Relaxed structures: Pb2ZrSnO6

Biaxial strain was applied to Pb2ZrSnO6 in the (0001) plane. Positive strain is tensile. The atoms and the rest of the lattice relaxed, so that the only stress is the imposed one.

Pb2ZrSnO6 (R3m), -1.6% biaxial strain in the (0001) plane, relaxed in LDA (VASP):
{"group": "R3m", "cell": {"a": 5.683, "c": 14.562}, "sites": [["O", "9b", 0.1738, 0.3475, 0.5796], ["O", "9b", 0.1748, 0.3495, 0.0814], ["Pb", "3a", 0, 0, 0.2822], ["Pb", "3a", 0, 0, 0.7851], ["Sn", "3a", 0, 0, 0.5078], ["Zr", "3a", 0, 0, 0.0099]]}

Pb2ZrSnO6 (R3m), -0.8% biaxial strain in the (0001) plane, relaxed in LDA (VASP):
{"group": "R3m", "cell": {"a": 5.729, "c": 14.456}, "sites": [["O", "9b", 0.174, 0.3481, 0.5794], ["O", "9b", 0.175, 0.35, 0.0812], ["Pb", "3a", 0, 0, 0.2824], ["Pb", "3a", 0, 0, 0.785], ["Sn", "3a", 0, 0, 0.5083], ["Zr", "3a", 0, 0, 0.0103]]}

Pb2ZrSnO6 (R3m), +0.8% biaxial strain in the (0001) plane, relaxed in LDA (VASP):
{"group": "R3m", "cell": {"a": 5.821, "c": 14.256}, "sites": [["O", "9b", 0.1745, 0.349, 0.5792], ["O", "9b", 0.1754, 0.3508, 0.0808], ["Pb", "3a", 0, 0, 0.2828], ["Pb", "3a", 0, 0, 0.7847], ["Sn", "3a", 0, 0, 0.5092], ["Zr", "3a", 0, 0, 0.0112]]}

Pb2ZrSnO6 (R3m), +1.6% biaxial strain in the (0001) plane, relaxed in LDA (VASP):
{"group": "R3m", "cell": {"a": 5.867, "c": 14.159}, "sites": [["O", "9b", 0.1747, 0.3495, 0.5791], ["O", "9b", 0.1756, 0.3511, 0.0806], ["Pb", "3a", 0, 0, 0.283], ["Pb", "3a", 0, 0, 0.7846], ["Sn", "3a", 0, 0, 0.5096], ["Zr", "3a", 0, 0, 0.0117]]}

Pb2ZrSnO6 (R3m), +1.6% biaxial strain in the (0001) plane, other dimensions held, relaxed in LDA (VASP):
{"group": "R3m", "cell": {"a": 5.867, "c": 14.353}, "sites": [["O", "9b", 0.1746, 0.3493, 0.5786], ["O", "9b", 0.1753, 0.3507, 0.0802], ["Pb", "3a", 0, 0, 0.2846], ["Pb", "3a", 0, 0, 0.7865], ["Sn", "3a", 0, 0, 0.509], ["Zr", "3a", 0, 0, 0.0112]]}
